Computed properties of K2Ni3SbO8 (R-3m)

This crystal was derived from Li2Ni3SbO8 (R-3m) by replacing Li by K.

How was it computed?
Structure relaxed by PBEsol in the program VASP. Relaxed separately: the machine-learned potential CHGNet 0.3.0.

Computing times, on virtual CPUs of a shared server
Method | k-points | Work | Runs | Total CPU time
PBEsol (VASP) | 7×7×7 | 5 cells of 14 atoms, relaxed | 41 | 14 h
CHGNet 0.3.0 | n/a | 5 cells of 14 atoms, relaxed, some with phonons and elastic constants | 110 | 1.5 min
This crystal was computed as one of a series. A total includes any relaxation, mostly from another method's geometry, and further runs for band edges, spin states, other properties or references, whose cells and meshes can differ.

A machine-learned potential finds that this structure, once disturbed, distorts and gains at least 67 meV per atom. PBEsol often misses the gap of magnetic compounds like this one. The density of states is a broadened average over interpolated bands, and can be 20% or more from the value at the Fermi level itself. Bulk K2Ni3SbO8 was computed with parallel spins. At its relaxed geometry under PBEsol, one antiparallel start ends about 15 meV per magnetic atom higher, and no other order was tried.

Where are the atoms?
The crystal is trigonal, R-3m (No. 166, hexagonal axes), with a = 6.306 Å, c = 15.314 Å. Its sites are K 6c (0, 0, 0.1302); O 6c (0, 0, 0.2833), 18h (0.1983, 0.3965, 0.0751); Ni 9e (0, 1/2, 0); Sb 3b (0, 0, 1/2).

What does the calculation predict?
Property | Method and value
Formation energy (eV/atom) | PBEsol gives −1.025
Spin moment per atom (μB) | PBEsol gives 0.21
Volume per atom (Å³) | PBEsol gives 12.56, CHGNet 0.3.0 gives 13.51
Density of states within 0.4 eV of E_F (states/eV per atom) | PBEsol gives 0.44

It has no band gap in PBEsol, and the states at the Fermi level are mainly Ni d and O p.

What is known of its stability?
At 0 K, CHGNet 0.3.0 finds it unstable, with imaginary vibration at the zone centre (down to 186i cm⁻¹).